Crystal record: Mg2SiGePSb3 (P1)

Mg2SiGePSb3 was built from Be2Si2PAs3 (C2) by replacing As by Sb, then replacing Be by Mg, then replacing 50% of the Si by Ge in an ordered pattern.

We optimised the atoms and lattice with plane-wave r2SCAN in our DFT code. For comparison we relaxed it with the hybrid HSE06 (our DFT code) and PBEsol (our DFT code).

Computing times, on virtual CPUs of a shared AMD EPYC server
Method | k-points | One run
r2SCAN (our DFT code) | 4×4×4 | 80 s on 1 CPU
PBEsol (our DFT code) | 4×4×4 | 62 s on 1 CPU
r2SCAN+D3(BJ) (our DFT code) | 4×4×4 | 44 s on 1 CPU
HSE06 (our DFT code) | 3×3×3 | 1.8 min on 1 CPU
HSEsol (VASP) | 3×3×3 | not given
One run is the wall time to compute the 8-atom cell from scratch, at fixed geometry with those k-points, plus any analysis of its bands, orbitals and charges, which differs between methods. Semilocal runs correct the energies, forces and stresses of HSE06 (our DFT code) and HSEsol (VASP) for a coarse k-mesh, and a single run's time leaves them out.

Spin-orbit coupling is left out of the properties listed below, though the crystal holds Sb. The formation energy's elemental references include orthorhombic P. The HSE06 k-mesh is coarse, which can put its gap about 0.05 eV off.

Property | Method and value
Band gap (eV) | r2SCAN gives 0.92, HSE06 gives 1.26, PBEsol gives 0.62
Formation energy (eV/atom) | r2SCAN gives −0.191, HSE06 gives −0.186, PBEsol gives −0.096
Volume per atom (Å³) | r2SCAN gives 28.13, HSE06 gives 28.02, PBEsol gives 27.82
Bulk modulus (GPa) | HSE06 gives 52, PBEsol gives 50

In r2SCAN the gap is indirect; the valence edge is mainly Sb p; the conduction edge is mainly Sb p and Ge s.

At 0 K, r2SCAN finds no imaginary vibration at the zone centre.

The crystal is triclinic (P1). Its primitive cell in JSON:
{"lattice_angstrom": [[6.4872, -3.1577, -0.1333], [6.4787, 3.1404, -0.1306], [-2.6921, 0.006, 5.5657]], "species": ["Mg", "Mg", "Ge", "Si", "P", "Sb", "Sb", "Sb"], "fractional": [[0.1275, 0.0963, 0.8438], [0.9026, 0.8698, 0.1565], [0.5955, 0.6452, 0.3881], [0.3549, 0.4083, 0.6122], [0.2753, 0.72, 0.5027], [0.7021, 0.292, 0.9929], [0.996, 0.5066, 0.7313], [0.4866, 0.0213, 0.2725]]}